Relaxed structures: CoCuSn2

One point defect at a time was put into CoCuSn2: Co vacancy; Sn-on-Cu antisite; Sn vacancy (next to 6 Co). The perfect cell has 32 atoms. Its lattice was held, and the atoms relaxed.

CoCuSn2 (P-6m2), relaxed in r2SCAN:
{"group": "P-6m2", "cell": {"a": 4.023, "c": 10.027}, "sites": [["Co", "2g", 0, 0, 0.1221], ["Cu", "2g", 0, 0, 0.373], ["Sn", "1c", "1/3", "2/3", 0], ["Sn", "1d", "1/3", "2/3", 0.5], ["Sn", "2i", "2/3", "1/3", 0.2346]]}

CoCuSn2 (P-6m2), relaxed in r2SCAN+rVV10:
{"group": "P-6m2", "cell": {"a": 4.006, "c": 9.984}, "sites": [["Co", "2g", 0, 0, 0.1222], ["Cu", "2g", 0, 0, 0.3731], ["Sn", "1c", "1/3", "2/3", 0], ["Sn", "1d", "1/3", "2/3", 0.5], ["Sn", "2i", "2/3", "1/3", 0.2352]]}

A neutral Co vacancy in CoCuSn2 (P-6m2), 32-atom cell, relaxed in r2SCAN:
{"group": "P3m1", "cell": {"a": 8.046, "c": 10.027}, "sites": [["Co", "1a", 0, 0, 0.1251], ["Co", "3d", 0.0013, 0.5006, 0.8782], ["Co", "3d", 0.5011, 0.0023, 0.1213], ["Cu", "1a", 0, 0, 0.3716], ["Cu", "1a", 0, 0, 0.632], ["Cu", "3d", 0.0003, 0.5002, 0.3735], ["Cu", "3d", 0.0023, 0.5012, 0.6263], ["Sn", "1b", "1/3", "2/3", 0.2298], ["Sn", "1b", "1/3", "2/3", 0.7646], ["Sn", "1c", "2/3", "1/3", 0.5049], ["Sn", "1c", "2/3", "1/3", 0.9987], ["Sn", "3d", 0.163, 0.326, 0.9998], ["Sn", "3d", 0.1648, 0.3297, 0.5], ["Sn", "3d", 0.3341, 0.167, 0.7643], ["Sn", "3d", 0.3342, 0.1671, 0.235]]}

A neutral Co vacancy in CoCuSn2 (P-6m2), 32-atom cell, relaxed in PBEsol:
{"group": "P3m1", "cell": {"a": 8.005, "c": 9.966}, "sites": [["Co", "1a", 0, 0, 0.1248], ["Co", "3d", 0.0014, 0.5007, 0.8783], ["Co", "3d", 0.5009, 0.0019, 0.1209], ["Cu", "1a", 0, 0, 0.3718], ["Cu", "1a", 0, 0, 0.6318], ["Cu", "3d", 0.0005, 0.5002, 0.3733], ["Cu", "3d", 0.0021, 0.501, 0.6265], ["Sn", "1b", "1/3", "2/3", 0.231], ["Sn", "1b", "1/3", "2/3", 0.764], ["Sn", "1c", "2/3", "1/3", 0.5042], ["Sn", "1c", "2/3", "1/3", 0.9985], ["Sn", "3d", 0.1627, 0.3254, 0.9995], ["Sn", "3d", 0.1649, 0.3299, 0.5], ["Sn", "3d", 0.3327, 0.1663, 0.7643], ["Sn", "3d", 0.3341, 0.167, 0.2357]]}

A neutral Co vacancy in CoCuSn2 (P-6m2), 32-atom cell, relaxed in r2SCAN+rVV10:
{"group": "P3m1", "cell": {"a": 8.012, "c": 9.984}, "sites": [["Co", "1a", 0, 0, 0.1251], ["Co", "3d", 0.0013, 0.5007, 0.878], ["Co", "3d", 0.501, 0.002, 0.1213], ["Cu", "1a", 0, 0, 0.3718], ["Cu", "1a", 0, 0, 0.6319], ["Cu", "3d", 0.0003, 0.5002, 0.3736], ["Cu", "3d", 0.0021, 0.501, 0.6263], ["Sn", "1b", "1/3", "2/3", 0.2305], ["Sn", "1b", "1/3", "2/3", 0.764], ["Sn", "1c", "2/3", "1/3", 0.5048], ["Sn", "1c", "2/3", "1/3", 0.9986], ["Sn", "3d", 0.1627, 0.3254, 0.9994], ["Sn", "3d", 0.1649, 0.3298, 0.5], ["Sn", "3d", 0.3332, 0.1666, 0.7642], ["Sn", "3d", 0.3343, 0.1672, 0.2355]]}

A neutral Sn-on-Cu antisite in CoCuSn2 (P-6m2), 32-atom cell, relaxed in r2SCAN:
{"group": "P3m1", "cell": {"a": 8.046, "c": 10.027}, "sites": [["Co", "1a", 0, 0, 0.1253], ["Co", "1a", 0, 0, 0.8784], ["Co", "3d", 0.0068, 0.5034, 0.1171], ["Co", "3d", 0.5, 0, 0.8792], ["Cu", "1a", 0, 0, 0.633], ["Cu", "3d", 0.5006, 0.0011, 0.3708], ["Cu", "3d", 0.5047, 0.0094, 0.6314], ["Sn", "1a", 0, 0, 0.3743], ["Sn", "1b", "1/3", "2/3", 0.2374], ["Sn", "1b", "1/3", "2/3", 0.7699], ["Sn", "1c", "2/3", "1/3", 0.4967], ["Sn", "1c", "2/3", "1/3", 0.9936], ["Sn", "3d", 0.1648, 0.3296, 0.9981], ["Sn", "3d", 0.1803, 0.3606, 0.5124], ["Sn", "3d", 0.3336, 0.1668, 0.7665], ["Sn", "3d", 0.3558, 0.1779, 0.2216]]}

A neutral Sn-on-Cu antisite in CoCuSn2 (P-6m2), 32-atom cell, relaxed in PBEsol:
{"group": "P3m1", "cell": {"a": 8.005, "c": 9.966}, "sites": [["Co", "1b", "1/3", "2/3", 0.125], ["Co", "1b", "1/3", "2/3", 0.8788], ["Co", "3d", 0.3335, 0.1667, 0.879], ["Co", "3d", 0.3403, 0.1701, 0.117], ["Cu", "1b", "1/3", "2/3", 0.6324], ["Cu", "3d", 0.3234, 0.1617, 0.6314], ["Cu", "3d", 0.3324, 0.1662, 0.3709], ["Sn", "1a", 0, 0, 0.4967], ["Sn", "1a", 0, 0, 0.9932], ["Sn", "1b", "1/3", "2/3", 0.3741], ["Sn", "1c", "2/3", "1/3", 0.2378], ["Sn", "1c", "2/3", "1/3", 0.7693], ["Sn", "3d", 0.0035, 0.5017, 0.9983], ["Sn", "3d", 0.1552, 0.3105, 0.2226], ["Sn", "3d", 0.1668, 0.3337, 0.7659], ["Sn", "3d", 0.5137, 0.0273, 0.5124]]}

A neutral Sn-on-Cu antisite in CoCuSn2 (P-6m2), 32-atom cell, relaxed in r2SCAN+rVV10:
{"group": "P3m1", "cell": {"a": 8.012, "c": 9.984}, "sites": [["Co", "1b", "1/3", "2/3", 0.1253], ["Co", "1b", "1/3", "2/3", 0.8782], ["Co", "3d", 0.3333, 0.1667, 0.879], ["Co", "3d", 0.3404, 0.1702, 0.1173], ["Cu", "1b", "1/3", "2/3", 0.6325], ["Cu", "3d", 0.3239, 0.1619, 0.6312], ["Cu", "3d", 0.3322, 0.1661, 0.3711], ["Sn", "1a", 0, 0, 0.4967], ["Sn", "1a", 0, 0, 0.9938], ["Sn", "1b", "1/3", "2/3", 0.3743], ["Sn", "1c", "2/3", "1/3", 0.238], ["Sn", "1c", "2/3", "1/3", 0.7693], ["Sn", "3d", 0.0037, 0.5019, 0.9981], ["Sn", "3d", 0.1555, 0.3109, 0.2222], ["Sn", "3d", 0.1666, 0.3332, 0.7659], ["Sn", "3d", 0.5135, 0.027, 0.5125]]}

A neutral Sn vacancy (next to 6 Co) in CoCuSn2 (P-6m2), 32-atom cell, relaxed in r2SCAN:
{"group": "P-6m2", "cell": {"a": 8.046, "c": 10.027}, "sites": [["Co", "2g", 0, 0, 0.1212], ["Co", "6n", 0.0004, 0.5002, 0.1159], ["Cu", "2g", 0, 0, 0.3698], ["Cu", "6n", 0.0002, 0.5001, 0.3721], ["Sn", "1f", "2/3", "1/3", 0.5], ["Sn", "2h", "1/3", "2/3", 0.2291], ["Sn", "3j", 0.1651, 0.3302, 0], ["Sn", "3k", 0.1656, 0.3313, 0.5], ["Sn", "6n", 0.3398, 0.1699, 0.2299]]}

A neutral Sn vacancy (next to 6 Co) in CoCuSn2 (P-6m2), 32-atom cell, relaxed in PBEsol:
{"group": "P-6m2", "cell": {"a": 8.005, "c": 9.966}, "sites": [["Co", "2h", "1/3", "2/3", 0.121], ["Co", "6n", 0.3336, 0.1668, 0.1162], ["Cu", "2h", "1/3", "2/3", 0.3698], ["Cu", "6n", 0.3337, 0.1669, 0.3721], ["Sn", "1b", 0, 0, 0.5], ["Sn", "2i", "2/3", "1/3", 0.2306], ["Sn", "3j", 0.0024, 0.5012, 0], ["Sn", "3k", 0.0019, 0.501, 0.5], ["Sn", "6n", 0.1634, 0.3267, 0.2305]]}

A neutral Sn vacancy (next to 6 Co) in CoCuSn2 (P-6m2), 32-atom cell, relaxed in r2SCAN+rVV10:
{"group": "P-6m2", "cell": {"a": 8.012, "c": 9.984}, "sites": [["Co", "2g", 0, 0, 0.1211], ["Co", "6n", 0.5006, 0.0012, 0.1158], ["Cu", "2g", 0, 0, 0.3701], ["Cu", "6n", 0.0006, 0.5003, 0.3721], ["Sn", "1f", "2/3", "1/3", 0.5], ["Sn", "2h", "1/3", "2/3", 0.2289], ["Sn", "3j", 0.1652, 0.3305, 0], ["Sn", "3k", 0.1657, 0.3314, 0.5], ["Sn", "6n", 0.3395, 0.1697, 0.2308]]}
